Computed properties of Lu2ZrO5 (Cmcm)

Lu2ZrO5 was built from Al2TiO5 (Cmcm) by replacing Ti by Zr, then replacing Al by Lu.

The geometry is from r2SCAN (our DFT code, 500 eV cutoff) under symmetry constraints. Single-point runs followed with the hybrid HSE06 (VASP). Values from PBEsol (our DFT code) follow a separate relaxation.

Computing times, on virtual CPUs of a shared Intel Xeon (Granite Rapids) server
Method | k-points | One run
r2SCAN (our DFT code) | 6×6×2 | 3.1 min on 1 CPU
r2SCAN (VASP) | 6×6×2 | not given
PBEsol (our DFT code) | 6×6×2 | 2.4 min on 1 CPU
r2SCAN+D3(BJ)-ATM (our DFT code) | 6×6×2 | 1.9 min on 1 CPU
HSE06 (VASP) | 4×4×1 | not given
One run is the wall time to compute the 16-atom cell from scratch, at fixed geometry with those k-points, plus any analysis of its bands, orbitals and charges, which differs between methods.

The crystal is orthorhombic (Cmcm). Its primitive cell in extended XYZ format, in Å:
16
Lattice="4.3856 3.8463 0 -5.833 -0.0536 0 0 0 10.7725" pbc="T T T"
O -3.737 0.746 0.892
O 2.289 3.046 9.88
O 2.289 3.046 6.278
O -3.737 0.746 4.494
O -1.215 1.709 1.273
O -0.232 2.084 9.5
O 1.888 2.893 2.693
O -3.336 0.9 8.079
O -1.215 1.709 4.113
O -0.232 2.084 6.659
Lu -2.151 1.352 10.082
Lu 0.703 2.441 0.691
Lu -2.151 1.352 6.077
Lu 0.703 2.441 4.695
Zr -2.562 1.195 2.693
Zr 1.114 2.598 8.079

Lu has 6 O at 2.13 to 2.37 Å; Zr has 6 O at 2.02 to 2.20 Å.

Property | Method and value
Band gap (eV) | r2SCAN gives 4.54, HSE06 gives 5.82, PBEsol gives 4.03
Formation energy (eV/atom) | r2SCAN gives −3.802, PBEsol gives −3.558
Volume per atom (Å³) | r2SCAN gives 14.95, PBEsol gives 14.77
Harmonic-mean electron mass (m_e) | r2SCAN gives 0.492, PBEsol gives 0.479
Harmonic-mean hole mass (m_e) | r2SCAN gives 1.68, PBEsol gives 1.59

In r2SCAN the gap is indirect; the valence edge is mainly O p and Lu f; the conduction edge is mainly Lu s and O s.

At 0 K, the machine-learned potential MACE-MPA-0 finds no imaginary vibration in a supercell of 64 atoms.